Orthorhombic Mo3Ru5 from first principles

The starting structure is that of Ru (P6_3/mmc), with 3/8 of the Ru replaced by Mo in one ordered arrangement.

VASP relaxed the cell in r2SCAN, with PBE PAW potentials (Mo_sv, Ru_pv), a 450 eV cutoff, Gaussian smearing of 0.1 eV. A copy was also relaxed with the machine-learned potential PET-OMat-S.

Computing times, on virtual CPUs of a shared server
Method | k-points | One run
r2SCAN (VASP) | 12×4×7 | not given
r2SCAN (GPAW) | 12×4×7 | 4.2 min on 8 CPUs
PET-OMat-S | n/a | under 1 s on 1 CPU
One run is the wall time to compute the 8-atom cell from scratch, at fixed geometry with those k-points, plus any analysis of its bands, orbitals and charges, which differs between methods.

The density of states is a broadened average over interpolated bands, and can be 20% or more from the value at the Fermi level itself.

The crystal is orthorhombic (Pmm2). Its primitive cell in fractional coordinates:
a, b, c = 2.765, 8.754, 4.734 Å; α, β, γ = 90°, 90°, 90°
Mo 0.5 0 0.8184
Mo 0.5 0.254 0.1717
Mo 0.5 0.746 0.1717
Ru 0.5 0.5 0.8325
Ru 0 0 0.3176
Ru 0 0.2528 0.677
Ru 0 0.5 0.3341
Ru 0 0.7472 0.677

At 0 K, PET-OMat-S finds no imaginary vibration in a supercell of 64 atoms. In r2SCAN it is unstable against its elements.

Property | Method and value
Formation energy (eV/atom) | r2SCAN gives 0.026, PET-OMat-S gives 0.012
Volume per atom (Å³) | r2SCAN gives 14.32, PET-OMat-S gives 14.50
Bulk modulus (GPa) | PET-OMat-S gives 266
Density of states at E_F (states/eV per atom) | r2SCAN gives 0.99

It has no band gap in r2SCAN, and the states at the Fermi level are mainly Ru d and Mo d.